Relaxed structures: SbP

Biaxial strain was applied to a sheet of SbP in its plane. Positive strain is tensile. Only the atoms relaxed in the strained cells.

A sheet of SbP, relaxed in PBE (Quantum ESPRESSO):
4
Lattice="5.2921 0 0 0 3.71 0 0 0 15.5001" pbc="T T F"
P 1.923 0.928 6.531
P 3.37 2.783 6.531
Sb 1.06 0.928 8.969
Sb 4.232 2.783 8.969

A sheet of SbP, +1.5% biaxial strain in its plane, relaxed in PBE (Quantum ESPRESSO):
4
Lattice="5.3718 0 0 0 3.7655 0 0 0 15.5001" pbc="T T F"
P 1.966 0.941 6.539
P 3.406 2.824 6.539
Sb 1.056 0.941 8.961
Sb 4.316 2.824 8.961

A sheet of SbP, +3% biaxial strain in its plane, relaxed in PBE (Quantum ESPRESSO):
4
Lattice="5.4512 0 0 0 3.8212 0 0 0 15.5001" pbc="T T F"
P 2.009 0.955 6.548
P 3.442 2.866 6.548
Sb 1.052 0.955 8.953
Sb 4.399 2.866 8.953

A sheet of SbP, +4.5% biaxial strain in its plane, relaxed in PBE (Quantum ESPRESSO):
4
Lattice="5.5306 0 0 0 3.8768 0 0 0 15.5001" pbc="T T F"
P 2.054 0.969 6.557
P 3.477 2.908 6.557
Sb 1.047 0.969 8.943
Sb 4.483 2.908 8.943
